Crystal record: YTaNi2Sn2 (R3m)

YTaNi2Sn2 was modelled from YNbNi2Sn2 (R3m; itself made from ZrNiSn by substitution) by replacing Nb by Ta.

Method
We optimised the atoms and lattice with plane-wave r2SCAN in VASP, keeping the symmetry. We then ran G0W0@PBE (VASP) on the result. For comparison we relaxed it with PBEsol (VASP) and the machine-learned potential MACE-MPA-0.

Computing times, on virtual CPUs of a shared Intel Xeon server
Method | k-points | One run
r2SCAN (VASP) | 7×7×7 | not given
r2SCAN (GPAW) | 7×7×7 | 5.6 min on 8 CPUs
PBEsol (VASP) | 7×7×7 | not given
LAK (VASP) | 7×7×7 | not given
G0W0@PBE (VASP) | 3×3×3 | not given
MACE-MPA-0 | n/a | under 1 s on 1 CPU
One run is the wall time to compute the 6-atom cell from scratch, at fixed geometry with those k-points, plus any analysis of its bands, orbitals and charges, which differs between methods.

The G0W0@PBE k-mesh misses a band edge, which was reached by a step of 0.33 eV along the r2SCAN bands. The properties listed below are for a state with no moment on Ni. A review of the runs doubts the band gap from G0W0@PBE (VASP), as the step to a band edge, which was taken from another method's bands, may not hold here.

Structure
The crystal is trigonal (R3m). Its primitive cell in fractional coordinates:
a, b, c = 4.316, 4.316, 7.643 Å; α, β, γ = 90°, 73.6°, 60°
Ni 0.2621 0.869 0.6069
Ni 0.2301 0.385 0.1549
Y 0.9996 0.0002 0.0005
Ta 0.0042 0.4979 0.4936
Sn 0.5107 0.2446 0.7339
Sn 0.4932 0.7534 0.2601

Properties
Property | Method and value
Band gap (eV) | r2SCAN gives 0.42, G0W0@PBE gives 0.73, PBEsol gives 0.33
Formation energy (eV/atom) | r2SCAN gives −0.535, PBEsol gives −0.536, MACE-MPA-0 gives −0.414
Volume per atom (Å³) | r2SCAN gives 19.43, PBEsol gives 18.96, MACE-MPA-0 gives 19.62
Bulk modulus (GPa) | MACE-MPA-0 gives 114
Harmonic-mean electron mass (m_e) | r2SCAN gives 0.441, PBEsol gives 0.430
Harmonic-mean hole mass (m_e) | r2SCAN gives 0.66, PBEsol gives 0.69

In r2SCAN the gap is indirect; the conduction edge is mainly Ni d.

Stability
At 0 K, MACE-MPA-0 finds no imaginary vibration in a supercell of 24 atoms.